Relaxed structures: SrMgGa4

In SrMgGa4, every Mg atom was replaced by Al or Zn. Each began in the structure of SrMgGa4, and the atoms and the lattice relaxed within its symmetry.

SrMgGa4 (P-6m2), relaxed in AM05 (VASP):
{"group": "P-6m2", "cell": {"a": 4.419, "c": 7.313}, "sites": [["Ga", "2h", "1/3", "2/3", 0.2486], ["Ga", "2i", "2/3", "1/3", 0.3108], ["Mg", "1b", 0, 0, 0.5], ["Sr", "1a", 0, 0, 0]]}

SrMgGa4 (P-6m2), relaxed in r2SCAN+SOC (our DFT code):
{"group": "P-6m2", "cell": {"a": 4.386, "c": 7.614}, "sites": [["Ga", "2h", "1/3", "2/3", 0.2442], ["Ga", "2i", "2/3", "1/3", 0.316], ["Mg", "1b", 0, 0, 0.5], ["Sr", "1a", 0, 0, 0]]}

SrMgGa4 (P-6m2), relaxed in rMS-RPBEl (VASP):
{"group": "P-6m2", "cell": {"a": 4.451, "c": 7.58}, "sites": [["Ga", "2h", "1/3", "2/3", 0.2547], ["Ga", "2i", "2/3", "1/3", 0.3147], ["Mg", "1b", 0, 0, 0.5], ["Sr", "1a", 0, 0, 0]]}

SrMgGa4 (P-6m2), relaxed in HSE06 (our DFT code):
{"group": "P-6m2", "cell": {"a": 4.418, "c": 7.606}, "sites": [["Ga", "2h", "1/3", "2/3", 0.2421], ["Ga", "2i", "2/3", "1/3", 0.3138], ["Mg", "1b", 0, 0, 0.5], ["Sr", "1a", 0, 0, 0]]}

SrMgGa4 (P-6m2), relaxed in HISS (our DFT code):
{"group": "P-6m2", "cell": {"a": 4.385, "c": 7.609}, "sites": [["Ga", "2h", "1/3", "2/3", 0.2427], ["Ga", "2i", "2/3", "1/3", 0.3127], ["Mg", "1b", 0, 0, 0.5], ["Sr", "1a", 0, 0, 0]]}

SrAlGa4 (P6/mmm), relaxed in PBEsol (our DFT code):
{"group": "P6/mmm", "cell": {"a": 4.481, "c": 6.884}, "sites": [["Al", "1b", 0, 0, 0.5], ["Ga", "4h", "1/3", "2/3", 0.2971], ["Sr", "1a", 0, 0, 0]]}

SrAlGa4 (P6/mmm), relaxed in AM05 (VASP):
{"group": "P6/mmm", "cell": {"a": 4.479, "c": 6.887}, "sites": [["Al", "1b", 0, 0, 0.5], ["Ga", "4h", "1/3", "2/3", 0.2981], ["Sr", "1a", 0, 0, 0]]}

SrAlGa4 (P6/mmm), relaxed in r2SCAN+SOC (our DFT code):
{"group": "P6/mmm", "cell": {"a": 4.482, "c": 7.053}, "sites": [["Al", "1b", 0, 0, 0.5], ["Ga", "4h", "1/3", "2/3", 0.3023], ["Sr", "1a", 0, 0, 0]]}

SrAlGa4 (P6/mmm), relaxed in rMS-RPBEl (VASP):
{"group": "P6/mmm", "cell": {"a": 4.551, "c": 7.043}, "sites": [["Al", "1b", 0, 0, 0.5], ["Ga", "4h", "1/3", "2/3", 0.3033], ["Sr", "1a", 0, 0, 0]]}

SrAlGa4 (P6/mmm), relaxed in HSE06 (our DFT code):
{"group": "P6/mmm", "cell": {"a": 4.567, "c": 6.939}, "sites": [["Al", "1b", 0, 0, 0.5], ["Ga", "4h", "1/3", "2/3", 0.3034], ["Sr", "1a", 0, 0, 0]]}

SrAlGa4 (P6/mmm), relaxed in HISS (our DFT code):
{"group": "P6/mmm", "cell": {"a": 4.54, "c": 6.932}, "sites": [["Al", "1b", 0, 0, 0.5], ["Ga", "4h", "1/3", "2/3", 0.3047], ["Sr", "1a", 0, 0, 0]]}

SrZnGa4 (P6/mmm), unstable to distortion according to a learned potential, relaxed in PBEsol (our DFT code):
{"group": "P6/mmm", "cell": {"a": 4.491, "c": 6.892}, "sites": [["Ga", "4h", "1/3", "2/3", 0.3013], ["Sr", "1a", 0, 0, 0], ["Zn", "1b", 0, 0, 0.5]]}

SrZnGa4 (P6/mmm), unstable to distortion according to a learned potential, relaxed in AM05 (VASP):
{"group": "P6/mmm", "cell": {"a": 4.493, "c": 6.892}, "sites": [["Ga", "4h", "1/3", "2/3", 0.3018], ["Sr", "1a", 0, 0, 0], ["Zn", "1b", 0, 0, 0.5]]}

SrZnGa4 (P6/mmm), unstable to distortion according to a learned potential, relaxed in r2SCAN+SOC (our DFT code):
{"group": "P6/mmm", "cell": {"a": 4.503, "c": 7.036}, "sites": [["Ga", "4h", "1/3", "2/3", 0.3049], ["Sr", "1a", 0, 0, 0], ["Zn", "1b", 0, 0, 0.5]]}

SrZnGa4 (P6/mmm), unstable to distortion according to a learned potential, relaxed in rMS-RPBEl (VASP):
{"group": "P6/mmm", "cell": {"a": 4.563, "c": 7.005}, "sites": [["Ga", "4h", "1/3", "2/3", 0.3061], ["Sr", "1a", 0, 0, 0], ["Zn", "1b", 0, 0, 0.5]]}

SrZnGa4 (P6/mmm), unstable to distortion according to a learned potential, relaxed in HSE06 (our DFT code):
{"group": "P6/mmm", "cell": {"a": 4.557, "c": 7.028}, "sites": [["Ga", "4h", "1/3", "2/3", 0.3014], ["Sr", "1a", 0, 0, 0], ["Zn", "1b", 0, 0, 0.5]]}

SrZnGa4 (P6/mmm), unstable to distortion according to a learned potential, relaxed in HISS (our DFT code):
{"group": "P6/mmm", "cell": {"a": 4.52, "c": 7.036}, "sites": [["Ga", "4h", "1/3", "2/3", 0.3015], ["Sr", "1a", 0, 0, 0], ["Zn", "1b", 0, 0, 0.5]]}

SrAlGa4 (P6/mmm), held on the lattice of SrMgGa4, relaxed in r2SCAN (our DFT code):
{"group": "P6/mmm", "cell": {"a": 4.386, "c": 7.616}, "sites": [["Al", "1b", 0, 0, 0.5], ["Ga", "4h", "1/3", "2/3", 0.308], ["Sr", "1a", 0, 0, 0]]}

SrAlGa4 (P6/mmm), held on the lattice of SrMgGa4, relaxed in PBEsol (our DFT code):
{"group": "P6/mmm", "cell": {"a": 4.414, "c": 7.317}, "sites": [["Al", "1b", 0, 0, 0.5], ["Ga", "4h", "1/3", "2/3", 0.3046], ["Sr", "1a", 0, 0, 0]]}

SrAlGa4 (P6/mmm), held on the lattice of SrMgGa4, relaxed in AM05 (VASP):
{"group": "P6/mmm", "cell": {"a": 4.419, "c": 7.313}, "sites": [["Al", "1b", 0, 0, 0.5], ["Ga", "4h", "1/3", "2/3", 0.3059], ["Sr", "1a", 0, 0, 0]]}

SrAlGa4 (P6/mmm), held on the lattice of SrMgGa4, relaxed in r2SCAN+SOC (our DFT code):
{"group": "P6/mmm", "cell": {"a": 4.386, "c": 7.614}, "sites": [["Al", "1b", 0, 0, 0.5], ["Ga", "4h", "1/3", "2/3", 0.308], ["Sr", "1a", 0, 0, 0]]}

SrAlGa4 (P6/mmm), held on the lattice of SrMgGa4, relaxed in rMS-RPBEl (VASP):
{"group": "P6/mmm", "cell": {"a": 4.464, "c": 7.541}, "sites": [["Al", "1b", 0, 0, 0.5], ["Ga", "4h", "1/3", "2/3", 0.3095], ["Sr", "1a", 0, 0, 0]]}

SrAlGa4 (P6/mmm), held on the lattice of SrMgGa4, relaxed in HSE06 (our DFT code):
{"group": "P6/mmm", "cell": {"a": 4.418, "c": 7.605}, "sites": [["Al", "1b", 0, 0, 0.5], ["Ga", "4h", "1/3", "2/3", 0.3073], ["Sr", "1a", 0, 0, 0]]}

SrAlGa4 (P6/mmm), held on the lattice of SrMgGa4, relaxed in HISS (our DFT code):
{"group": "P6/mmm", "cell": {"a": 4.385, "c": 7.611}, "sites": [["Al", "1b", 0, 0, 0.5], ["Ga", "4h", "1/3", "2/3", 0.3083], ["Sr", "1a", 0, 0, 0]]}
